Magnetic moments of YNiGa4 (Cmcm)

The starting structure is Materials Project mp-1095535.

Method
VASP relaxed the atoms and the lattice in PBE, with PBE PAW potentials (Ni_pv, Ga_d, Y_sv), a 520 eV cutoff, Gaussian smearing of 0.1 eV and 7×7×4 k-points along the computed cell's own vectors. The spins are collinear and spin–orbit coupling is left out, so no moment has an orbital part. An atom's moment is the part within a sphere round it, so the atoms' moments needn't add up to the cell's.

Computing times, on virtual CPUs of a shared server
Method | k-points | Work | Runs | Total CPU time
PBE (VASP) | 7×7×4 | 1 cell of 12 atoms, relaxed | 6 | 7 h
A total includes any relaxation, mostly from another method's geometry, and further runs for band edges, spin states, other properties or references, whose cells and meshes can differ.

The PBE formation energy is against the pure elements, each relaxed by the same method, and has no fitted corrections. In a test on known compounds, such values lay typically 0.05 eV per atom from measured enthalpies, and over 0.18 in one case of ten. It doesn't show whether the crystal is stable against other compounds.

Results
Net spin moment of the 12-atom cell: PBE gives 0.00 μB
Formation energy: PBE gives −0.537 eV/atom
Volume: PBE gives 17.29 Å³ per atom

In PBE the state given has no atom with a moment of 0.1 μB or more, and no gap or one of under 0.1 eV. Its spins started with sizes of 1.5 μB on Ni. The crystal was first relaxed from a start with parallel spins, and two other patterns of signs were then tried at that geometry. Both ended with much the same moments as the first. An order that wasn't tried may lie lower. The relaxation kept the symmetry of the atoms and their starting spins. Any distortions of under 0.02 Å were then averaged out.

Structure
The crystal is orthorhombic, Cmcm (No. 63), with a = 4.109 Å, b = 15.320 Å, c = 6.592 Å. These and the sites are of the conventional cell, and the computed one has 12 atoms.

Element | Site | Position | Spin moment in PBE (μB)
Ni | 4c | 0, 0.2240, 1/4 | 0.00
Ga | 4b | 0, 1/2, 0 | 0.00
Ga | 4c | 0, 0.0706, 1/4 | 0.00
Ga | 8f | 0, 0.6858, 0.0515 | 0.00
Y | 4c | 0, 0.1192, 3/4 | 0.00